Tetragonal MnCoPd3Fe3 from first principles

MnCoPd3Fe3 was modelled from MnCoPd3Ni3 (P-4m2; itself made from Ni3Fe by substitution) by replacing Ni by Fe.

How was it computed?
Quantum ESPRESSO relaxed the cell in PBEsol, with GBRV 1.5 ultrasoft PBEsol pseudopotentials, cutoffs of 45 Ry for the orbitals and 360 Ry for the density, and Gaussian smearing of 0.1 eV. That geometry also served for LDA (VASP). A copy was also relaxed with the machine-learned potential SevenNet-l3i5.

Computing times, on virtual CPUs of a shared server
Method | k-points | One run
PBEsol (Quantum ESPRESSO) | 9×9×5 | 3.5 min on 8 CPUs
LDA (VASP) | 9×9×5 | not given
SevenNet-l3i5 | n/a | under 1 s on 1 CPU
One run is the wall time to compute the 8-atom cell from scratch, at fixed geometry with those k-points, plus any analysis of its bands, orbitals and charges, which differs between methods.

The density of states is a broadened average over interpolated bands, and can be 20% or more from the value at the Fermi level itself. The formation energy's elemental references include antiferromagnetic fcc Mn. The spins were started parallel, and another order may lie lower.

What does the calculation predict?
Property | Method and value
Formation energy (eV/atom) | PBEsol gives 0.088, SevenNet-l3i5 gives 0.065
Spin moment per atom (μB) | PBEsol gives 1.82, LDA gives 1.69
Volume per atom (Å³) | PBEsol gives 12.92, SevenNet-l3i5 gives 13.01
Density of states at E_F (states/eV per atom) | PBEsol gives 1.01, LDA gives 1.25

It has no band gap in PBEsol.

What is known of its stability?
At 0 K, SevenNet-l3i5 finds it unstable against strain. In PBEsol it is unstable against its elements.

Where are the atoms?
Tetragonal, P-4m2 (No. 115), with a = 3.684 Å, c = 7.614 Å
Mn 1a (0, 0, 0)
Co 1d (0, 0, 1/2)
Fe 1b (1/2, 1/2, 0), 2g (1/2, 0, 0.262)
Pd 2g (0, 1/2, 0.247), 1c (1/2, 1/2, 1/2)